Relaxed structures from a DFT study of Ru on Al's site in AlP (F-43m)

They can include metastable forms and reference structures, such as a clean host or a free molecule. Learned potentials proposed many of the starting structures, and made any amorphous part.

A periodic cell (Al26P27Ru, charge -1), relaxed in r2SCAN:
54
Lattice="-8.2175 0 8.2175 0 8.2175 8.2175 -8.2175 8.2175 0" pbc="T T T"
Al -2.717 5.425 2.722
Al -8.215 5.537 2.716
Al -10.919 8.22 2.709
Al -8.173 10.902 2.749
Al -5.428 8.192 2.797
P -4.104 4.088 4.112
P -6.828 6.831 4.144
P -9.579 9.581 4.129
Al -2.789 8.201 5.421
Al -5.514 0.002 5.511
Al -5.492 5.424 5.504
Al -8.204 8.207 5.492
Al -10.946 10.951 5.492
P -4.129 6.837 6.831
P -9.587 12.348 6.845
P -6.861 4.04 6.86
P -9.578 6.834 6.86
P -12.313 9.579 6.856
P -6.847 9.605 6.854
Ru -8.232 0.207 8.206
Al -8.216 5.431 8.219
Al -13.728 5.539 8.221
Al -2.701 5.541 8.22
Al -10.949 8.207 8.23
Al -5.481 8.208 8.208
Al -2.751 10.916 8.169
Al -8.215 10.985 8.221
Al -13.693 10.901 8.262
P -9.467 15.176 9.49
P -9.574 4.04 9.576
P -12.298 6.834 9.608
P -6.855 6.835 9.575
P -9.584 9.604 9.585
P -4.116 9.582 9.579
P -6.841 12.346 9.596
P -12.313 12.35 9.582
P -15.002 9.458 9.66
Al -8.225 8.208 10.947
Al -5.481 10.951 10.949
Al -10.959 10.971 10.96
Al -13.691 13.696 10.96
P -9.602 6.837 12.298
P -12.33 9.613 12.322
P -6.855 9.584 12.31
P -15.068 12.351 12.339
P -9.588 12.359 12.308
P -12.328 15.084 12.325
Al -8.214 5.54 13.727
Al -8.264 10.917 13.676
Al -13.692 10.971 13.694
Al -10.962 13.699 13.692
P -9.674 9.508 14.967
P -12.346 12.359 15.067
P -15.172 15.178 15.179

A periodic cell (Al26P27Ru, charge -1, atomic moments summing to 1.3 μB), relaxed in r2SCAN:
54
Lattice="-8.2175 0 8.2175 0 8.2175 8.2175 -8.2175 8.2175 0" pbc="T T T"
P -4.109 4.108 4.109
P -6.842 6.845 4.1
P -9.577 9.592 4.097
Al -10.96 5.483 5.476
Al -5.476 5.483 5.482
Al -8.21 8.214 5.466
Al -10.967 10.933 5.472
Al -8.223 13.689 5.494
P -6.85 4.121 6.849
P -4.092 6.848 6.842
P -9.59 6.862 6.847
P -6.84 9.587 6.842
P -9.596 12.298 6.837
P -12.344 9.589 6.858
Ru -8.214 0.026 8.22
Al -10.934 2.74 8.193
Al -8.216 5.487 8.219
Al -10.973 8.214 8.226
Al -5.46 8.215 8.21
Al -8.217 10.946 8.218
Al -13.716 10.958 8.241
Al -10.933 13.691 8.213
Al -5.501 13.691 8.221
P -9.507 15.055 9.518
P -9.585 4.121 9.587
P -12.344 6.848 9.592
P -6.843 6.863 9.588
P -15.072 9.581 9.59
P -9.595 9.586 9.593
P -4.091 9.59 9.577
P -12.324 12.34 9.59
P -6.84 12.299 9.597
Al -13.71 8.245 10.949
Al -16.41 10.961 10.943
Al -8.212 13.689 10.942
Al -10.909 16.423 10.915
Al -10.958 5.483 10.953
Al -8.224 8.214 10.97
Al -5.468 10.933 10.964
Al -10.964 10.962 10.966
Al -13.691 13.702 10.96
P -9.594 6.845 12.334
P -12.324 9.59 12.328
P -6.858 9.592 12.338
P -15.059 12.341 12.329
P -9.592 12.341 12.325
P -12.326 15.089 12.327
Al -10.939 8.245 13.708
Al -13.685 10.962 13.688
Al -8.242 10.96 13.713
Al -13.743 16.423 13.738
P -9.576 9.581 15.067
P -12.327 12.34 15.064
P -15.145 15.054 15.136

A periodic cell (Al26P27Ru, charge +1), relaxed in r2SCAN:
54
Lattice="-8.2175 0 8.2175 0 8.2175 8.2175 -8.2175 8.2175 0" pbc="T T T"
Al -2.738 2.742 0.041
Al -5.458 5.463 0.038
Al -5.475 2.75 2.745
Al -0.038 2.745 2.74
Al -2.743 5.485 2.744
Al -5.47 8.199 2.747
Al -2.752 0.043 2.751
Al -8.184 5.463 2.758
P -4.108 4.12 4.109
P -6.849 6.859 4.114
P -9.586 9.592 4.121
Al -5.465 0.043 5.466
Al -8.182 2.741 5.481
Al -2.741 2.749 5.473
Al -10.945 5.477 5.49
Al -5.476 5.484 5.472
Al -0.036 5.465 5.461
Al -8.216 8.219 5.487
Al -2.744 8.2 5.475
Al -5.48 10.948 5.483
P -6.848 4.127 6.846
P -9.585 6.854 6.849
P -4.119 6.859 6.846
P -12.311 9.592 6.847
P -6.849 9.591 6.849
P -9.586 12.32 6.849
Al -5.476 2.744 8.175
Al -8.216 5.489 8.217
Al -2.758 5.465 8.178
Al -10.946 8.219 8.218
Al -5.488 8.219 8.217
Al -8.216 10.949 8.218
Ru -8.211 16.399 8.222
P -15.115 9.546 9.536
P -9.588 4.129 9.588
P -12.317 6.859 9.588
P -6.85 6.854 9.586
P -9.585 9.592 9.586
P -4.124 9.594 9.588
P -12.33 12.32 9.594
P -6.849 12.321 9.587
P -9.559 15.095 9.557
Al -5.488 5.48 10.947
Al -8.217 8.22 10.949
Al -10.952 10.947 10.955
P -9.587 6.859 12.319
P -12.325 9.598 12.328
P -6.848 9.593 12.315
P -15.058 12.32 12.322
P -9.593 12.319 12.333
P -12.325 15.052 12.327
P -9.533 9.54 15.123
P -12.32 12.319 15.061
P -15.092 15.095 15.096

A periodic cell (Al26P27Ru, charge -3, atomic moments summing to 1.2 μB), relaxed in r2SCAN:
54
Lattice="-8.2175 0 8.2175 0 8.2175 8.2175 -8.2175 8.2175 0" pbc="T T T"
P -4.106 4.102 4.111
P -6.838 6.835 4.113
P -9.588 9.585 4.108
Al -5.491 5.46 5.501
Al -8.208 8.212 5.468
Al -10.948 10.948 5.491
P -4.102 6.838 6.843
P -12.336 9.584 6.846
P -6.842 9.6 6.847
P -9.589 12.349 6.844
P -6.851 4.07 6.851
P -9.584 6.843 6.852
Ru -8.239 0.162 8.2
Al -8.217 5.442 8.218
Al -10.972 8.212 8.225
Al -5.461 8.213 8.213
Al -8.216 10.985 8.22
Al -13.728 10.898 8.279
Al -10.905 13.751 8.271
P -9.494 15.139 9.514
P -9.581 4.069 9.587
P -12.328 6.838 9.597
P -6.851 6.843 9.582
P -15.042 9.519 9.619
P -9.591 9.6 9.59
P -4.096 9.584 9.59
P -12.325 12.339 9.577
P -6.841 12.347 9.594
Al -10.938 5.46 10.94
Al -16.373 10.898 10.933
Al -5.482 10.946 10.948
Al -8.262 13.75 10.915
Al -10.903 16.382 10.912
Al -13.704 8.244 10.955
Al -8.223 8.213 10.969
Al -10.971 10.971 10.977
Al -13.686 13.683 10.966
P -9.592 6.837 12.326
P -12.328 9.583 12.324
P -6.844 9.585 12.329
P -15.072 12.341 12.329
P -9.578 12.344 12.322
P -12.328 15.077 12.326
Al -10.951 8.243 13.696
Al -8.272 10.906 13.714
Al -13.676 10.971 13.68
Al -10.967 13.681 13.687
Al -16.383 13.752 13.743
Al -13.747 16.383 13.744
P -9.635 9.556 15.007
P -12.33 12.341 15.077
P -15.147 15.142 15.154
Al -10.929 10.905 16.379
Al -13.742 13.751 16.389

A periodic cell (Al26P27Ru, charge -2, atomic moments summing to 0.6 μB), relaxed in r2SCAN:
54
Lattice="-8.2175 0 8.2175 0 8.2175 8.2175 -8.2175 8.2175 0" pbc="T T T"
P -4.099 4.095 4.109
P -6.829 6.83 4.115
P -9.567 9.589 4.1
Al -5.476 5.455 5.496
Al -8.199 8.209 5.467
Al -10.957 10.926 5.48
P -4.088 6.834 6.836
P -6.836 9.591 6.846
P -9.589 12.313 6.83
P -6.849 4.082 6.853
P -9.579 6.851 6.851
P -12.343 9.581 6.862
Ru -8.247 0.145 8.184
Al -8.211 5.458 8.218
Al -10.97 8.206 8.228
Al -5.449 8.21 8.203
Al -8.21 10.967 8.217
Al -10.895 13.726 8.235
Al -5.52 13.723 8.202
Al -13.725 10.922 8.277
P -9.444 15.111 9.488
P -9.575 4.081 9.58
P -12.331 6.834 9.597
P -6.837 6.853 9.576
P -15.05 9.51 9.616
P -9.585 9.59 9.585
P -4.081 9.585 9.574
P -12.311 12.343 9.581
P -6.828 12.31 9.602
Al -10.941 5.457 10.94
Al -16.37 10.926 10.934
Al -8.22 13.719 10.925
Al -10.883 16.405 10.901
Al -13.697 8.232 10.963
Al -8.219 8.207 10.962
Al -5.464 10.925 10.959
Al -10.96 10.963 10.967
Al -13.68 13.692 10.959
P -9.589 6.833 12.319
P -12.321 9.586 12.317
P -6.856 9.585 12.333
P -15.054 12.344 12.331
P -9.586 12.352 12.312
P -12.322 15.09 12.324
Al -10.95 8.231 13.679
Al -8.264 10.944 13.7
Al -13.674 10.96 13.682
Al -16.41 13.723 13.728
Al -10.958 13.694 13.689
Al -13.759 16.402 13.753
P -9.637 9.575 14.988
P -12.335 12.351 15.062
P -15.182 15.106 15.18
Al -10.933 10.939 16.376

A periodic cell (Al26P27Ru, charge -2, atomic moments summing to 1.9 μB), relaxed in r2SCAN:
54
Lattice="-8.2175 0 8.2175 0 8.2175 8.2175 -8.2175 8.2175 0" pbc="T T T"
P -4.109 4.115 4.109
P -6.847 6.849 4.1
P -9.59 9.593 4.103
Al -5.484 5.485 5.485
Al -8.216 8.217 5.465
Al -10.953 10.955 5.482
P -6.845 4.1 6.846
P -9.587 6.85 6.848
P -4.099 6.849 6.848
P -12.333 9.593 6.845
P -6.845 9.594 6.845
P -9.59 12.338 6.845
Ru -8.218 0.009 8.217
Al -8.217 5.46 8.218
Al -10.97 8.217 8.219
Al -5.464 8.217 8.217
Al -8.217 10.972 8.218
Al -13.721 10.927 8.254
Al -10.93 13.718 8.252
P -9.589 4.1 9.591
P -12.335 6.849 9.588
P -6.849 6.85 9.586
P -15.076 9.565 9.578
P -9.59 9.594 9.59
P -4.101 9.593 9.591
P -12.331 12.331 9.581
P -6.845 12.337 9.59
P -9.562 15.082 9.569
Al -13.716 8.255 10.937
Al -16.399 10.927 10.933
Al -8.251 13.716 10.934
Al -10.93 16.404 10.933
Al -10.95 5.485 10.95
Al -8.218 8.217 10.971
Al -10.968 10.967 10.97
Al -5.481 10.954 10.953
Al -13.69 13.687 10.963
P -9.587 6.848 12.336
P -12.325 9.586 12.327
P -6.844 9.593 12.333
P -15.07 12.331 12.322
P -9.581 12.329 12.331
P -12.327 15.073 12.326
Al -10.934 8.255 13.719
Al -8.254 10.927 13.722
Al -13.683 10.967 13.685
Al -16.401 13.718 13.722
Al -10.963 13.685 13.69
Al -13.721 16.404 13.721
P -9.575 9.567 15.076
P -12.321 12.329 15.072
P -15.085 15.082 15.088
Al -10.93 10.927 16.399
Al -13.719 13.717 16.402

A periodic cell (Al63P64Ru, charge -1, atomic moments summing to 1.2 μB), relaxed in r2SCAN:
128
Lattice="-10.9567 0 10.9567 0 10.9567 10.9567 -10.9567 10.9567 0" pbc="T T T"
Al -5.487 8.223 2.734
P -4.106 4.106 4.105
P -6.848 6.844 4.108
P -9.583 9.584 4.102
P -12.316 12.33 4.095
Al -5.479 5.471 5.477
Al -8.22 8.221 5.474
Al -2.738 8.222 5.481
Al -10.952 10.955 5.461
Al -13.691 13.682 5.466
P -6.852 4.106 6.85
P -9.588 6.849 6.845
P -4.11 6.844 6.846
P -12.326 9.593 6.842
P -6.842 9.587 6.843
P -15.07 12.324 6.846
P -9.585 12.325 6.842
P -12.326 15.058 6.839
Al -13.699 5.484 8.214
Al -8.223 5.476 8.223
Al -10.958 8.22 8.212
Al -5.47 8.223 8.221
Al -13.7 10.954 8.215
Al -8.211 10.957 8.212
Al -16.451 13.682 8.225
Al -10.953 13.693 8.212
Al -13.702 16.418 8.212
Al -10.964 19.175 8.238
P -9.59 4.115 9.587
P -6.845 6.85 9.586
P -12.328 6.856 9.586
P -15.074 9.593 9.588
P -9.586 9.59 9.585
P -4.096 9.585 9.582
P -17.826 12.328 9.597
P -12.329 12.327 9.585
P -6.84 12.324 9.584
P -15.076 15.057 9.587
P -9.585 15.063 9.584
P -12.336 17.779 9.576
Ru -10.956 0.037 10.956
Al -8.245 2.735 10.981
Al -10.957 5.479 10.956
Al -13.703 8.221 10.955
Al -8.212 8.221 10.957
Al -16.456 10.954 10.961
Al -10.957 10.958 10.956
Al -5.458 10.954 10.951
Al -13.703 13.693 10.96
Al -8.212 13.693 10.952
Al -16.433 16.437 10.962
Al -10.957 16.432 10.956
Al -13.665 19.18 10.952
Al -8.249 19.179 10.96
P -12.324 4.115 12.325
P -15.07 6.85 12.325
P -9.586 6.856 12.326
P -17.819 9.586 12.33
P -12.329 9.59 12.327
P -6.84 9.593 12.324
P -20.554 12.32 12.327
P -15.074 12.325 12.327
P -9.586 12.327 12.327
P -4.089 12.327 12.314
P -17.805 15.074 12.327
P -12.33 15.063 12.328
P -6.839 15.057 12.324
P -15.059 17.811 12.321
P -9.579 17.779 12.335
P -12.239 20.539 12.251
Al -13.635 21.901 13.64
Al -13.692 5.477 13.689
Al -8.214 5.484 13.699
Al -10.956 8.22 13.7
Al -19.193 10.978 13.682
Al -13.703 10.957 13.7
Al -8.214 10.954 13.697
Al -21.89 13.696 13.677
Al -16.443 13.699 13.7
Al -10.962 13.693 13.7
Al -5.463 13.681 13.687
Al -13.697 16.441 13.697
Al -8.213 16.418 13.699
Al -16.425 19.176 13.691
Al -10.951 19.175 13.674
P -15.044 20.555 15.044
P -12.327 6.849 15.067
P -15.073 9.587 15.068
P -9.589 9.593 15.07
P -17.803 12.328 15.067
P -12.33 12.324 15.07
P -6.845 12.324 15.066
P -20.542 15.076 15.068
P -15.067 15.07 15.066
P -9.589 15.057 15.073
P -17.802 17.818 15.067
P -12.323 17.809 15.061
Al -8.221 8.219 16.443
Al -16.436 10.972 16.435
Al -19.17 13.7 16.429
Al -13.7 13.699 16.441
Al -8.224 13.682 16.446
Al -21.908 16.437 16.436
Al -16.435 16.442 16.435
Al -10.963 16.437 16.432
Al -13.693 19.176 16.426
Al -16.436 21.905 16.434
Al -10.963 10.954 16.451
P -12.332 9.583 17.81
P -15.067 12.326 17.802
P -9.6 12.329 17.817
P -17.803 15.07 17.803
P -12.329 15.076 17.801
P -20.548 17.809 17.807
P -15.069 17.818 17.803
P -17.827 20.555 17.825
Al -13.677 10.978 19.188
Al -16.427 13.699 19.169
Al -10.982 13.695 19.193
Al -19.174 16.44 19.172
Al -16.446 19.176 19.178
Al -19.236 21.901 19.229
P -12.318 12.321 20.543
P -15.067 15.074 20.542
P -17.812 17.811 20.548
P -20.631 20.537 20.618
Al -13.669 13.692 21.888
Al -16.438 16.437 21.906

A periodic cell (Al63P64Ru, charge +1), relaxed in r2SCAN:
128
Lattice="-10.9567 0 10.9567 0 10.9567 10.9567 -10.9567 10.9567 0" pbc="T T T"
Al -2.74 2.739 0.033
Al -5.478 5.477 0.013
Al -8.211 8.211 0.031
Al -2.744 0.034 2.742
Al -5.484 2.744 2.745
Al -0.033 2.74 2.739
Al -8.213 5.474 2.745
Al -2.744 5.485 2.744
Al -10.927 8.211 2.745
Al -5.474 8.214 2.744
Al -8.215 10.931 2.741
P -4.109 4.111 4.108
P -6.848 6.85 4.109
P -9.588 9.59 4.117
P -12.325 12.325 4.12
Al -5.479 0.013 5.478
Al -8.213 2.744 5.473
Al -2.745 2.745 5.482
Al -10.945 5.476 5.479
Al -5.479 5.479 5.478
Al -0.013 5.477 5.478
Al -13.693 8.217 5.483
Al -8.214 8.214 5.483
Al -2.744 8.214 5.473
Al -5.479 10.949 5.478
Al -10.956 10.956 5.493
Al -8.22 13.692 5.478
P -6.849 4.111 6.847
P -4.11 6.85 6.846
P -12.329 9.586 6.849
P -15.063 12.327 6.85
P -9.586 12.33 6.85
P -9.588 6.853 6.851
P -6.852 9.589 6.851
P -12.329 15.063 6.85
Al -8.214 0.034 8.213
Al -10.926 2.739 8.218
Al -5.473 2.744 8.211
Al -13.692 5.477 8.222
Al -8.213 5.485 8.212
Al -2.745 5.475 8.211
Al -16.43 8.217 8.221
Al -10.956 8.221 8.221
Al -5.484 8.214 8.211
Al -0.032 8.212 8.211
Al -2.741 10.931 8.216
Al -13.693 10.957 8.22
Al -8.222 10.956 8.22
Al -10.959 13.693 8.219
Al -5.478 13.691 8.22
Al -8.218 16.428 8.218
P -9.589 4.121 9.587
P -12.329 6.851 9.585
P -6.852 6.854 9.587
P -15.064 9.586 9.585
P -9.589 9.589 9.588
P -4.119 9.59 9.586
P -17.792 12.326 9.588
P -12.327 12.327 9.587
P -6.851 12.329 9.585
P -15.063 15.063 9.584
P -9.586 15.064 9.584
P -12.325 17.794 9.588
Al -8.217 2.74 10.922
Al -5.479 5.477 10.942
Al -2.746 8.212 10.924
Al -10.957 5.493 10.956
Al -13.693 8.221 10.957
Al -8.222 8.222 10.956
Al -16.42 10.956 10.958
Al -10.958 10.958 10.956
Al -5.494 10.956 10.955
Al -13.694 13.693 10.955
Al -8.221 13.693 10.958
Al -10.957 16.419 10.957
Ru -10.956 21.899 10.958
P -12.326 4.121 12.325
P -15.062 6.853 12.326
P -9.586 6.851 12.327
P -17.796 9.59 12.326
P -12.326 9.589 12.325
P -6.851 9.587 12.328
P -20.597 12.276 12.272
P -15.063 12.329 12.328
P -9.588 12.327 12.325
P -4.122 12.326 12.325
P -17.814 15.057 12.325
P -12.329 15.063 12.328
P -6.852 15.063 12.328
P -15.06 17.81 12.328
P -9.589 17.794 12.325
P -12.283 20.588 12.281
Al -8.222 5.479 13.692
Al -10.958 8.222 13.692
Al -5.484 8.217 13.692
Al -13.693 10.956 13.692
Al -8.222 10.957 13.693
Al -16.435 13.692 13.693
Al -10.956 13.693 13.693
Al -13.695 16.428 13.695
P -12.326 6.853 15.062
P -15.062 9.589 15.062
P -9.586 9.587 15.064
P -17.813 12.326 15.056
P -12.329 12.329 15.063
P -6.852 12.326 15.062
P -20.546 15.058 15.056
P -15.068 15.062 15.068
P -9.587 15.063 15.062
P -17.806 17.802 15.064
P -12.329 17.809 15.059
P -15.059 20.541 15.058
Al -8.221 8.217 16.43
Al -10.958 10.956 16.42
Al -13.693 13.691 16.437
Al -16.436 16.434 16.435
P -12.327 9.59 17.796
P -15.058 12.325 17.813
P -9.589 12.326 17.793
P -17.803 15.062 17.802
P -12.325 15.057 17.814
P -20.542 17.81 17.811
P -15.064 17.801 17.805
P -17.812 20.541 17.812
P -15.057 15.057 20.546
P -17.811 17.81 20.542
P -12.272 12.273 20.6
P -20.588 20.588 20.588

A periodic cell (Al63P64Ru, atomic moments summing to 0.6 μB), relaxed in r2SCAN:
128
Lattice="-10.9567 0 10.9567 0 10.9567 10.9567 -10.9567 10.9567 0" pbc="T T T"
Al -8.23 8.25 0.019
Al -2.719 0.02 2.72
Al -8.217 5.479 2.739
Al -2.729 5.455 2.73
Al -10.939 8.249 2.729
Al -5.466 8.204 2.742
Al -10.952 13.664 2.737
Al -8.182 10.94 2.777
P -4.107 4.103 4.108
P -6.846 6.844 4.112
P -9.574 9.584 4.129
P -12.323 12.323 4.123
Al -5.478 0.01 5.478
Al -5.477 5.471 5.479
Al 0 5.48 5.482
Al -13.693 8.222 5.477
Al -8.215 8.204 5.492
Al -2.739 8.205 5.468
Al -10.949 10.952 5.489
Al -5.479 10.952 5.477
Al -13.695 13.696 5.483
P -6.849 4.103 6.849
P -4.11 6.845 6.847
P -9.588 6.835 6.857
P -12.324 9.584 6.852
P -6.848 9.583 6.851
P -15.061 12.325 6.853
P -9.584 12.331 6.852
P -12.325 15.066 6.852
Al -8.238 0.02 8.236
Al -8.226 5.455 8.228
Al -2.737 5.481 8.219
Al -16.438 8.222 8.221
Al -10.956 8.21 8.221
Al -5.487 8.206 8.218
Al -2.776 10.947 8.179
Al -13.692 10.954 8.222
Al -8.218 10.954 8.219
Al -16.432 13.696 8.219
Al -10.953 13.7 8.223
P -9.597 4.079 9.594
P -12.326 6.84 9.588
P -6.856 6.837 9.588
P -15.063 9.585 9.59
P -9.589 9.585 9.588
P -4.124 9.59 9.575
P -17.793 12.323 9.59
P -12.325 12.33 9.588
P -6.853 12.332 9.584
P -15.062 15.067 9.588
P -9.587 15.079 9.587
P -12.327 17.813 9.585
Ru -10.963 0.083 10.95
Al -2.721 8.255 10.939
Al -5.487 10.955 10.95
Al -2.74 13.67 10.946
Al -10.957 5.463 10.955
Al -13.693 8.211 10.957
Al -8.222 8.211 10.955
Al -16.427 10.953 10.964
Al -10.957 10.957 10.956
Al -19.18 13.662 10.962
Al -13.692 13.701 10.96
Al -8.222 13.701 10.954
Al -16.431 16.436 10.957
Al -10.956 16.448 10.958
Al -5.483 16.438 10.956
P -12.318 4.08 12.317
P -15.056 6.836 12.326
P -9.589 6.839 12.324
P -17.787 9.585 12.341
P -12.326 9.586 12.324
P -6.852 9.585 12.323
P -20.527 12.239 12.348
P -15.062 12.332 12.328
P -9.588 12.33 12.324
P -4.119 12.324 12.321
P -17.809 15.058 12.327
P -12.327 15.079 12.326
P -6.85 15.066 12.325
P -15.053 17.827 12.318
P -9.584 17.812 12.331
P -12.25 20.616 12.262
Al -10.957 8.211 13.691
Al -5.478 8.222 13.692
Al -13.695 10.955 13.694
Al -8.222 10.954 13.691
Al -16.431 13.698 13.701
Al -10.959 13.701 13.691
Al -5.48 13.695 13.694
Al -19.174 16.432 13.696
Al -13.693 16.451 13.693
P -12.325 6.837 15.056
P -15.063 9.584 15.064
P -9.59 9.585 15.061
P -17.789 12.335 15.082
P -12.33 12.332 15.06
P -6.853 12.325 15.06
P -20.542 15.059 15.062
P -15.064 15.081 15.062
P -9.589 15.067 15.063
P -17.808 17.812 15.063
P -12.321 17.826 15.054
P -15.055 20.551 15.053
Al -8.221 8.223 16.436
Al -10.964 10.955 16.425
Al -19.169 13.698 16.44
Al -13.703 13.699 16.429
Al -8.22 13.696 16.431
Al -16.436 16.445 16.434
Al -10.959 16.438 16.43
P -12.338 9.588 17.787
P -15.086 12.336 17.785
P -9.593 12.325 17.792
P -17.809 15.083 17.806
P -12.33 15.063 17.802
P -20.552 17.827 17.816
P -15.066 17.812 17.805
P -17.817 20.552 17.815
Al -10.974 8.254 19.189
Al -16.442 13.699 19.167
Al -10.968 13.671 19.171
Al -13.699 16.433 19.171
Al -19.177 16.452 19.177
P -12.356 12.262 20.511
P -15.067 15.063 20.54
P -17.817 17.826 20.551
P -20.61 20.615 20.618

A periodic cell (Al26P27Ru, charge +1), relaxed in HSE06:
54
Lattice="-8.2175 0 8.2175 0 8.2175 8.2175 -8.2175 8.2175 0" pbc="T T T"
Al -2.728 2.734 0.036
Al -5.463 5.469 0.032
Al -2.745 0.043 2.744
Al -5.478 2.746 2.741
Al -0.033 2.737 2.73
Al -2.742 5.485 2.744
Al -5.477 8.208 2.74
Al -8.19 5.469 2.753
P -4.109 4.115 4.108
P -6.847 6.858 4.11
P -9.584 9.594 4.117
Al -5.472 0.043 5.473
Al -8.186 2.733 5.49
Al -2.739 2.746 5.476
Al -10.949 5.477 5.485
Al -5.474 5.485 5.473
Al -0.03 5.472 5.467
Al -8.217 8.218 5.485
Al -2.735 8.207 5.484
Al -5.479 10.95 5.482
P -6.848 4.128 6.845
P -9.587 6.852 6.847
P -4.114 6.86 6.846
P -12.315 9.593 6.85
P -6.849 9.591 6.848
P -9.584 12.326 6.849
Al -5.486 2.737 8.18
Al -8.217 5.488 8.219
Al -2.751 5.472 8.183
Al -10.948 8.217 8.219
Al -5.486 8.219 8.218
Al -8.217 10.951 8.219
Ru -8.214 16.389 8.222
P -15.13 9.53 9.519
P -9.55 15.107 9.548
P -9.589 4.127 9.589
P -12.322 6.859 9.589
P -6.847 6.852 9.588
P -9.586 9.591 9.587
P -4.12 9.593 9.586
P -12.332 12.32 9.586
P -6.85 12.328 9.586
Al -8.217 8.218 10.95
Al -5.485 5.478 10.951
Al -10.953 10.95 10.956
P -9.588 6.859 12.324
P -12.324 9.593 12.328
P -6.851 9.593 12.317
P -15.066 12.32 12.321
P -9.586 12.318 12.335
P -12.326 15.066 12.327
P -9.517 9.526 15.138
P -12.317 12.318 15.067
P -15.102 15.108 15.106

A periodic cell (Al26P27Ru, charge -1, net moment 2 μB), relaxed in HSE06:
54
Lattice="-8.2175 0 8.2175 0 8.2175 8.2175 -8.2175 8.2175 0" pbc="T T T"
P -4.11 4.101 4.108
P -6.845 6.851 4.101
P -9.58 9.591 4.09
Al -5.476 5.485 5.479
Al -8.216 8.217 5.467
Al -10.962 10.932 5.475
Al -8.219 13.694 5.495
P -6.844 4.117 6.845
P -9.59 6.855 6.847
P -4.096 6.851 6.845
P -6.839 9.586 6.842
P -9.594 12.306 6.841
P -12.351 9.592 6.855
Ru -8.214 0.028 8.22
Al -8.217 5.477 8.218
Al -10.973 8.217 8.218
Al -5.462 8.217 8.218
Al -8.217 10.947 8.218
Al -13.723 10.953 8.248
Al -10.932 13.699 8.218
Al -5.501 13.698 8.216
P -9.495 15.056 9.507
P -9.59 4.118 9.59
P -12.339 6.851 9.59
P -6.845 6.855 9.588
P -15.073 9.579 9.593
P -9.595 9.587 9.593
P -4.084 9.592 9.58
P -12.324 12.339 9.583
P -6.841 12.307 9.594
Al -13.711 8.246 10.945
Al -16.408 10.957 10.937
Al -8.216 13.694 10.942
Al -10.9 16.413 10.904
Al -10.959 5.485 10.957
Al -8.217 8.217 10.969
Al -5.473 10.932 10.959
Al -10.966 10.963 10.968
Al -13.687 13.7 10.963
P -9.59 6.851 12.333
P -12.325 9.585 12.328
P -6.855 9.592 12.346
P -15.066 12.339 12.327
P -9.586 12.339 12.326
P -12.325 15.099 12.327
Al -10.937 8.247 13.711
Al -13.684 10.963 13.687
Al -8.246 10.956 13.718
Al -10.963 13.698 13.691
Al -13.752 16.413 13.749
P -9.576 9.579 15.065
P -12.327 12.338 15.07
P -15.156 15.055 15.145
Al -10.928 10.953 16.404

A periodic cell (Al26P27Ru, charge -2, net moment 3 μB), relaxed in HSE06:
54
Lattice="-8.2175 0 8.2175 0 8.2175 8.2175 -8.2175 8.2175 0" pbc="T T T"
P -4.109 4.115 4.108
P -6.847 6.85 4.098
P -9.591 9.593 4.099
Al -5.486 5.486 5.488
Al -8.217 8.217 5.464
Al -10.951 10.954 5.485
P -6.847 4.098 6.847
P -9.589 6.848 6.846
P -4.097 6.851 6.848
P -12.337 9.592 6.844
P -6.845 9.593 6.845
P -9.588 12.342 6.847
Ru -8.217 0.01 8.218
Al -8.217 5.462 8.218
Al -10.97 8.217 8.218
Al -5.464 8.218 8.218
Al -8.216 10.971 8.218
Al -13.725 10.924 8.258
Al -10.928 13.723 8.257
P -9.588 4.098 9.589
P -6.846 6.849 9.589
P -12.337 6.85 9.588
P -15.078 9.566 9.576
P -9.59 9.594 9.59
P -4.097 9.591 9.591
P -12.33 12.329 9.575
P -6.847 12.343 9.589
P -9.559 15.083 9.564
Al -10.947 5.486 10.949
Al -13.721 8.259 10.932
Al -16.394 10.924 10.929
Al -8.256 13.722 10.931
Al -10.924 16.396 10.927
Al -8.217 8.218 10.971
Al -10.969 10.967 10.971
Al -5.484 10.953 10.95
Al -13.687 13.684 10.966
P -9.587 6.85 12.338
P -12.326 9.579 12.327
P -6.844 9.592 12.337
P -15.077 12.329 12.323
P -9.575 12.328 12.331
P -12.326 15.081 12.326
Al -10.929 8.26 13.723
Al -8.258 10.923 13.725
Al -13.682 10.967 13.684
Al -16.395 13.723 13.724
Al -10.965 13.683 13.687
Al -13.726 16.396 13.727
P -9.573 9.568 15.077
P -12.321 12.328 15.078
P -15.09 15.083 15.091
Al -10.926 10.923 16.395
Al -13.722 13.722 16.396

A periodic cell (Al26P27Ru, charge -3, net moment 2 μB), relaxed in HSE06:
54
Lattice="-8.2175 0 8.2175 0 8.2175 8.2175 -8.2175 8.2175 0" pbc="T T T"
P -4.107 4.105 4.11
P -6.846 6.838 4.105
P -9.588 9.585 4.1
Al -5.492 5.471 5.498
Al -8.212 8.211 5.467
Al -10.945 10.946 5.492
P -12.34 9.585 6.847
P -6.842 9.6 6.844
P -9.588 12.353 6.846
P -6.846 4.073 6.85
P -9.588 6.84 6.85
P -4.1 6.837 6.852
Ru -8.241 0.169 8.197
Al -8.216 5.443 8.218
Al -10.971 8.213 8.223
Al -5.463 8.213 8.215
Al -8.214 10.985 8.22
Al -13.736 10.894 8.284
Al -10.897 13.757 8.281
P -9.485 15.147 9.507
P -9.584 4.073 9.589
P -12.334 6.838 9.588
P -6.846 6.84 9.586
P -15.048 9.512 9.613
P -9.591 9.601 9.591
P -4.094 9.582 9.592
P -12.326 12.337 9.566
P -6.844 12.355 9.593
Al -10.938 5.471 10.94
Al -13.708 8.242 10.948
Al -16.371 10.895 10.923
Al -5.487 10.946 10.946
Al -8.273 13.753 10.91
Al -10.896 16.372 10.904
Al -8.22 8.213 10.968
Al -10.974 10.974 10.978
Al -13.682 13.676 10.97
P -9.582 6.837 12.331
P -12.326 9.577 12.327
P -6.843 9.582 12.335
P -15.083 12.337 12.327
P -9.57 12.338 12.326
P -12.327 15.085 12.326
Al -10.946 8.237 13.702
Al -8.271 10.903 13.723
Al -13.673 10.976 13.68
Al -10.969 13.675 13.684
Al -16.373 13.755 13.751
Al -13.753 16.373 13.752
P -9.631 9.552 15.011
P -12.325 12.339 15.087
P -15.155 15.149 15.161
Al -10.922 10.901 16.379
Al -13.75 13.755 16.378
